Computed properties of Mg3CdPd6Si2 (R3m)

Mg3CdPd6Si2 was modelled from Mg2Pd3Si (R-3m) by replacing 25% of the Mg by Cd in an ordered pattern.

r2SCAN: meta-GGA DFT (our DFT code), gave the structure
PBEsol: plane-wave DFT (our DFT code), relaxed for itself
PET-MAD-S 1.6: machine-learned potential, relaxed for itself
BEEF-vdW: plane-wave DFT (VASP), relaxed for itself

Computing times, on virtual CPUs of a shared AMD EPYC server
Method | k-points | One run
r2SCAN (our DFT code) | 7×7×7 | 2.3 min on 1 CPU
PBEsol (our DFT code) | 7×7×7 | 78 s on 1 CPU
BEEF-vdW (VASP) | 7×7×7 | not given
r2SCAN+rVV10 (VASP) | 7×7×7 | not given
PET-MAD-S 1.6 | n/a | under 1 s on 1 CPU
One run is the wall time to compute the 12-atom cell from scratch, at fixed geometry with those k-points, plus any analysis of its bands, orbitals and charges, which differs between methods.

BEEF-vdW is a GGA with nonlocal correlation for dispersion forces, fitted with surface chemistry in mind. The density of states is a broadened average over interpolated bands, and can be 20% or more from the value at the Fermi level itself.

Property | r2SCAN | PBEsol | PET-MAD-S 1.6 | BEEF-vdW
Formation energy (eV/atom) | −0.642 | −0.669 | −0.639 | −0.589
Volume per atom (Å³) | 16.07 | 15.82 | 16.21 | 16.76
Bulk modulus (GPa) | n/a | 137 | 113 | n/a
Density of states within 0.4 eV of E_F (states/eV per atom) | 0.25 | 0.27 | n/a | 0.29
Shear modulus (GPa) | n/a | 60 | 52 | n/a
Debye temperature from elasticity (K) | n/a | 370 | 346 | n/a

It has no band gap in r2SCAN, and the states at the Fermi level are mainly Pd d and Si p.

At 0 K, r2SCAN finds it unstable, with imaginary vibration at the zone centre (down to 42i cm⁻¹).

Trigonal, R3m (No. 160, hexagonal axes), with a = 5.446 Å, c = 22.518 Å
Cd 3a (0, 0, 0.1886)
Mg 3a (0, 0, 0.6862), 3a (0, 0, 0.3136), 3a (0, 0, 0.8140)
Si 3a (0, 0, 0.9999), 3a (0, 0, 0.4995)
Pd 9b (0.1670, 0.3340, 0.0827), 9b (0.0006, 0.5003, 0.2500)